Relaxed structures: SrMoNiP2

One point defect at a time was put into SrMoNiP2: Ni vacancy; Mo-on-Ni antisite; Ni interstitial. The perfect cell has 25 atoms. Its lattice was held, and the atoms relaxed.

SrMoNiP2 (I-4m2), relaxed in r2SCAN:
{"group": "I-4m2", "cell": {"a": 3.913, "c": 12.143}, "sites": [["Mo", "2d", 0, 0.5, 0.75], ["Ni", "2c", 0, 0.5, 0.25], ["P", "4e", 0, 0, 0.3543], ["Sr", "2a", 0, 0, 0]]}

A neutral Ni vacancy in SrMoNiP2 (I-4m2), 25-atom cell, relaxed in r2SCAN:
{"group": "I-4", "cell": {"a": 8.749, "c": 12.143}, "sites": [["Mo", "2c", 0, 0.5, 0.25], ["Mo", "8g", 0.0994, 0.2066, 0.7492], ["Ni", "8g", 0.097, 0.1974, 0.247], ["P", "4e", 0, 0, 0.3512], ["P", "8g", 0.1028, 0.7101, 0.8608], ["P", "8g", 0.1051, 0.6994, 0.1482], ["Sr", "2a", 0, 0, 0], ["Sr", "8g", 0.0999, 0.6996, 0.4997]]}

A neutral Ni vacancy in SrMoNiP2 (I-4m2), 25-atom cell, relaxed in PBEsol:
{"group": "I-4", "cell": {"a": 8.71, "c": 11.82}, "sites": [["Mo", "2c", 0, 0.5, 0.25], ["Mo", "8g", 0.0992, 0.2074, 0.7494], ["Ni", "8g", 0.0969, 0.1975, 0.2466], ["P", "4e", 0, 0, 0.3535], ["P", "8g", 0.1027, 0.7095, 0.8638], ["P", "8g", 0.1052, 0.6997, 0.1455], ["Sr", "2a", 0, 0, 0], ["Sr", "8g", 0.0997, 0.7002, 0.4992]]}

A neutral Mo-on-Ni antisite in SrMoNiP2 (I-4m2), 25-atom cell, relaxed in r2SCAN:
{"group": "I-4", "cell": {"a": 8.749, "c": 12.143}, "sites": [["Mo", "2c", 0, 0.5, 0.25], ["Mo", "2d", 0, 0.5, 0.75], ["Mo", "8g", 0.0996, 0.197, 0.7496], ["Ni", "8g", 0.0995, 0.2002, 0.2536], ["P", "4e", 0, 0, 0.3591], ["P", "8g", 0.0979, 0.6996, 0.1451], ["P", "8g", 0.1048, 0.7086, 0.8601], ["Sr", "2a", 0, 0, 0], ["Sr", "8g", 0.0999, 0.6989, 0.4996]]}

A neutral Mo-on-Ni antisite in SrMoNiP2 (I-4m2), 25-atom cell, relaxed in PBEsol:
{"group": "I-4", "cell": {"a": 8.71, "c": 11.82}, "sites": [["Mo", "2c", 0, 0.5, 0.25], ["Mo", "2d", 0, 0.5, 0.75], ["Mo", "8g", 0.0994, 0.1961, 0.7494], ["Ni", "8g", 0.0995, 0.2007, 0.2544], ["P", "4e", 0, 0, 0.3628], ["P", "8g", 0.0977, 0.7001, 0.142], ["P", "8g", 0.1049, 0.7084, 0.8618], ["Sr", "2a", 0, 0, 0], ["Sr", "8g", 0.1002, 0.6983, 0.4995]]}

A neutral Ni interstitial in SrMoNiP2 (I-4m2), 25-atom cell, relaxed in r2SCAN:
{"group": "I-4", "cell": {"a": 8.749, "c": 12.143}, "sites": [["Mo", "2d", 0, 0.5, 0.75], ["Mo", "8g", 0.0975, 0.2143, 0.248], ["Ni", "4f", 0, 0.5, 0.16], ["Ni", "8g", 0.0923, 0.197, 0.7441], ["P", "4e", 0, 0, 0.1519], ["P", "8g", 0.1042, 0.7183, 0.3698], ["P", "8g", 0.1104, 0.7001, 0.6501], ["Sr", "2b", 0, 0, 0.5], ["Sr", "8g", 0.0994, 0.7069, 0.9914]]}

A neutral Ni interstitial in SrMoNiP2 (I-4m2), 25-atom cell, relaxed in PBEsol:
{"group": "I-4", "cell": {"a": 8.71, "c": 11.82}, "sites": [["Mo", "2d", 0, 0.5, 0.75], ["Mo", "8g", 0.0963, 0.218, 0.2485], ["Ni", "4f", 0, 0.5, 0.1575], ["Ni", "8g", 0.092, 0.1965, 0.7422], ["P", "4e", 0, 0, 0.1516], ["P", "8g", 0.1048, 0.7186, 0.3758], ["P", "8g", 0.1121, 0.7004, 0.648], ["Sr", "2b", 0, 0, 0.5], ["Sr", "8g", 0.0979, 0.7093, 0.9902]]}
